Computed properties of HfTi2VO8 (C222)

The starting structure is that of TiO2 (I4_1/amd), with 1/4 of the Ti replaced by V and 1/4 of the Ti replaced by Hf in one ordered arrangement.

How was it computed?
VASP relaxed the cell in r2SCAN, with PBE PAW potentials (O, Ti_sv, V_sv, Hf_pv), a 520 eV cutoff, Gaussian smearing of 0.1 eV. That geometry also served for the hybrid HSE06 (VASP). A copy was also relaxed with PBEsol (VASP).

Computing times, on virtual CPUs of a shared Intel Xeon server
Method | k-points | One run
r2SCAN (VASP) | 6×6×6 | not given
r2SCAN (GPAW) | 6×6×6 | 9 min on 8 CPUs
PBEsol (VASP) | 6×6×6 | not given
SCAN (VASP) | 6×6×6 | not given
HSE06 (VASP) | 4×4×3 | not given
One run is the wall time to compute the 12-atom cell from scratch, at fixed geometry with those k-points, plus any analysis of its bands, orbitals and charges, which differs between methods.

A machine-learned potential finds that this structure, once disturbed, distorts and gains at least 6 meV per atom. The density of states is a broadened average over interpolated bands, and can be 20% or more from the value at the Fermi level itself. The spins were started parallel, and another order may lie lower.

What does the calculation predict?
Property | Method and value
Band gap (eV) | r2SCAN gives 0.42, HSE06 gives 2.51, PBEsol gives 0.00
Formation energy (eV/atom) | r2SCAN gives −3.278, PBEsol gives −3.052
Spin moment per atom (μB) | r2SCAN gives 0.08, HSE06 gives 0.08, PBEsol gives 0.08
Volume per atom (Å³) | r2SCAN gives 11.90, PBEsol gives 11.78
Density of states within 0.4 eV of E_F (states/eV per atom) | PBEsol gives 0.33

In r2SCAN the valence edge is mainly V d; the conduction edge is mainly V d.

What is known of its stability?
At 0 K, the machine-learned potential PET-OMat-S finds it unstable, with imaginary vibration at the zone centre (down to 267i cm⁻¹).

Where are the atoms?
Orthorhombic, C222 (No. 21), with a = 5.425 Å, b = 9.700 Å, c = 5.428 Å
O 8l (0.244, 0.047, 0.240), 4g (0, 0.203, 0), 4h (0, 0.285, 1/2)
Ti 4k (1/4, 1/4, 0.248)
V 2a (0, 0, 0)
Hf 2c (0, 1/2, 1/2)